Relaxed structures: Cu4ZrSnS6

In Cu4ZrSnS6, every S atom was replaced by O, Se or Te. Each began in the structure of Cu4ZrSnS6, and the atoms and the lattice relaxed within its symmetry.

Cu4ZrSnS6 (Cm), relaxed in PBEsol (GPAW):
{"group": "Cm", "cell": {"a": 6.645, "b": 11.227, "c": 6.579, "beta": 107.73}, "sites": [["Cu", "4b", 0.0043, 0.1685, 0.4957], ["Cu", "4b", 0.496, 0.1744, 0.0004], ["S", "2a", 0.3786, 0.5, 0.6172], ["S", "2a", 0.3906, 0, 0.1243], ["S", "4b", 0.3566, 0.3295, 0.1351], ["S", "4b", 0.3604, 0.1799, 0.6382], ["Sn", "2a", 0.4866, 0, 0.5191], ["Zr", "2a", 0.4993, 0.5, 0.0111]]}

Cu4ZrSnO6 (Cm), relaxed in PBEsol (GPAW):
{"group": "Cm", "cell": {"a": 5.784, "b": 9.517, "c": 5.634, "beta": 105.24}, "sites": [["Cu", "4b", 0.4541, 0.1731, 0.005], ["Cu", "4b", 0.4772, 0.359, 0.4776], ["O", "2a", 0.1549, 0.5, 0.8779], ["O", "2a", 0.2076, 0, 0.3913], ["O", "4b", 0.1126, 0.165, 0.8535], ["O", "4b", 0.1318, 0.3155, 0.3608], ["Sn", "2a", 0.0701, 0.5, 0.5069], ["Zr", "2a", 0.0267, 0, 0.0195]]}

Cu4ZrSnSe6 (Cm), relaxed in PBEsol (GPAW):
{"group": "Cm", "cell": {"a": 6.989, "b": 11.82, "c": 6.926, "beta": 108.06}, "sites": [["Cu", "4b", 0.004, 0.1696, 0.4968], ["Cu", "4b", 0.4957, 0.1749, 0], ["Se", "2a", 0.3815, 0.5, 0.6172], ["Se", "2a", 0.3907, 0, 0.1212], ["Se", "4b", 0.3573, 0.3298, 0.135], ["Se", "4b", 0.3593, 0.1816, 0.6396], ["Sn", "2a", 0.485, 0, 0.5196], ["Zr", "2a", 0.5, 0.5, 0.01]]}

Cu4ZrSnTe6 (Cm), relaxed in PBEsol (GPAW):
{"group": "Cm", "cell": {"a": 7.452, "b": 12.767, "c": 7.432, "beta": 109.35}, "sites": [["Cu", "4b", 0.0009, 0.1714, 0.5011], ["Cu", "4b", 0.4977, 0.1715, 0.0003], ["Sn", "2a", 0.4864, 0, 0.5134], ["Te", "2a", 0.3835, 0, 0.1078], ["Te", "2a", 0.3925, 0.5, 0.618], ["Te", "4b", 0.3598, 0.1816, 0.6406], ["Te", "4b", 0.3604, 0.3234, 0.1374], ["Zr", "2a", 0.4894, 0.5, 0.0126]]}

Cu4ZrSnSe6 (Cm), held on the lattice of Cu4ZrSnS6, relaxed in r2SCAN (VASP):
{"group": "Cm", "cell": {"a": 6.673, "b": 11.339, "c": 6.639, "beta": 107.67}, "sites": [["Cu", "4b", 0.1008, 0.1727, 0.5788], ["Cu", "4b", 0.4988, 0.1574, 0.0442], ["Se", "2a", 0.0659, 0.5, 0.8405], ["Se", "2a", 0.0755, 0, 0.3709], ["Se", "4b", 0.1243, 0.1672, 0.9364], ["Se", "4b", 0.2058, 0.3283, 0.4171], ["Sn", "2a", 0.4233, 0, 0.3011], ["Zr", "2a", 0.3865, 0.5, 0.7237]]}

Cu4ZrSnSe6 (Cm), held on the lattice of Cu4ZrSnS6, relaxed in PBEsol (GPAW):
{"group": "Cm", "cell": {"a": 6.646, "b": 11.227, "c": 6.579, "beta": 107.76}, "sites": [["Cu", "4b", 0.1155, 0.1719, 0.5861], ["Cu", "4b", 0.4925, 0.1537, 0.0427], ["Se", "2a", 0.0534, 0.5, 0.8219], ["Se", "2a", 0.0555, 0, 0.3621], ["Se", "4b", 0.1187, 0.1658, 0.9412], ["Se", "4b", 0.2172, 0.3245, 0.41], ["Sn", "2a", 0.4269, 0, 0.3283], ["Zr", "2a", 0.387, 0.5, 0.7169]]}
